Relaxed structures: Mg2YNi

The outermost plane of Mg on both faces of a (001) film of Mg2YNi was replaced by Zn, Cd or In. The film has 12 atoms in its cell. They relaxed, at the in-plane lattice that an earlier step gave it.

A (001) film of Mg2YNi, about 12 Å thick (on the ordered crystal's own axes), relaxed in PBEsol:
12
Lattice="3.9877 0 0 -1.9939 4.9261 0 0 0 24.392" pbc="T T F"
Mg 0 3.353 6.548
Ni 1.994 2.636 8.063
Y 0 0.606 8.164
Mg 0 3.451 9.706
Mg 1.994 1.515 10.604
Ni 0 2.327 12.196
Y 1.994 4.354 12.196
Mg 1.994 1.515 13.788
Mg 0 3.451 14.686
Y 0 0.606 16.228
Ni 1.994 2.636 16.329
Mg 0 3.353 17.844

A (001) film of Mg2YNi, about 12 Å thick (on the ordered crystal's own axes), relaxed in r2SCAN:
12
Lattice="3.9877 0 0 -1.9939 4.9261 0 0 0 24.392" pbc="T T F"
Mg 0 3.336 6.474
Ni 1.994 2.641 7.995
Y 0 0.598 8.104
Mg 0 3.447 9.671
Mg 1.994 1.528 10.578
Ni 0 2.332 12.196
Y 1.994 4.369 12.196
Mg 1.994 1.528 13.815
Mg 0 3.447 14.721
Y 0 0.598 16.288
Ni 1.994 2.641 16.397
Mg 0 3.336 17.918

A (001) film of Mg2YNi, about 12 Å thick (on the ordered crystal's own axes), with Zn for the outermost Mg, relaxed in PBEsol:
12
Lattice="3.9877 0 0 -1.9939 4.9261 0 0 0 24.296" pbc="T T F"
Zn 0 3.398 6.911
Y 0 0.604 7.983
Ni 1.994 2.66 8.043
Mg 0 3.443 9.698
Mg 1.994 1.481 10.527
Ni 0 2.305 12.148
Y 1.994 4.324 12.148
Mg 1.994 1.481 13.769
Mg 0 3.443 14.598
Y 0 0.604 16.313
Ni 1.994 2.66 16.253
Zn 0 3.398 17.385

A (001) film of Mg2YNi, about 12 Å thick (on the ordered crystal's own axes), with Zn for the outermost Mg, relaxed in r2SCAN:
12
Lattice="3.9877 0 0 -1.9939 4.9261 0 0 0 24.296" pbc="T T F"
Zn 0 3.381 6.847
Y 0 0.596 7.924
Ni 1.994 2.666 7.985
Mg 0 3.439 9.665
Mg 1.994 1.494 10.501
Ni 0 2.311 12.148
Y 1.994 4.339 12.148
Mg 1.994 1.494 13.795
Mg 0 3.439 14.631
Ni 1.994 2.666 16.311
Y 0 0.596 16.372
Zn 0 3.381 17.449

A (001) film of Mg2YNi, about 12 Å thick (on the ordered crystal's own axes), with Cd for the outermost Mg, relaxed in PBEsol:
12
Lattice="3.9877 0 0 -1.9939 4.9261 0 0 0 24.296" pbc="T T F"
Cd 0 3.434 6.6
Y 0 0.612 8.048
Ni 1.994 2.609 8.054
Mg 0 3.438 9.682
Mg 1.994 1.488 10.543
Ni 0 2.308 12.148
Y 1.994 4.332 12.148
Mg 1.994 1.488 13.753
Mg 0 3.438 14.614
Y 0 0.612 16.248
Ni 1.994 2.609 16.242
Cd 0 3.434 17.696

A (001) film of Mg2YNi, about 12 Å thick (on the ordered crystal's own axes), with Cd for the outermost Mg, relaxed in r2SCAN:
12
Lattice="3.9877 0 0 -1.9939 4.9261 0 0 0 24.296" pbc="T T F"
Cd 0 3.413 6.511
Y 0 0.604 7.997
Ni 1.994 2.616 7.994
Mg 0 3.435 9.651
Mg 1.994 1.502 10.517
Ni 0 2.314 12.148
Y 1.994 4.349 12.148
Mg 1.994 1.502 13.779
Mg 0 3.435 14.645
Y 0 0.604 16.299
Ni 1.994 2.616 16.302
Cd 0 3.413 17.785

A (001) film of Mg2YNi, about 12 Å thick (on the ordered crystal's own axes), with In for the outermost Mg, relaxed in PBEsol:
12
Lattice="3.9877 0 0 -1.9939 4.9261 0 0 0 24.296" pbc="T T F"
In 0 3.448 6.574
Y 0 0.572 8.008
Ni 1.994 2.595 7.965
Mg 0 3.435 9.664
Mg 1.994 1.496 10.522
Ni 0 2.354 12.148
Y 1.994 4.355 12.148
Mg 1.994 1.496 13.774
Mg 0 3.435 14.632
Y 0 0.572 16.288
Ni 1.994 2.595 16.332
In 0 3.448 17.722

A (001) film of Mg2YNi, about 12 Å thick (on the ordered crystal's own axes), with In for the outermost Mg, relaxed in r2SCAN:
12
Lattice="3.9877 0 0 -1.9939 4.9261 0 0 0 24.296" pbc="T T F"
In 0 3.433 6.495
Ni 1.994 2.594 7.896
Y 0 0.562 7.95
Mg 0 3.432 9.628
Mg 1.994 1.511 10.496
Ni 0 2.365 12.148
Y 1.994 4.374 12.148
Mg 1.994 1.511 13.8
Mg 0 3.432 14.668
Y 0 0.562 16.346
Ni 1.994 2.594 16.4
In 0 3.433 17.801
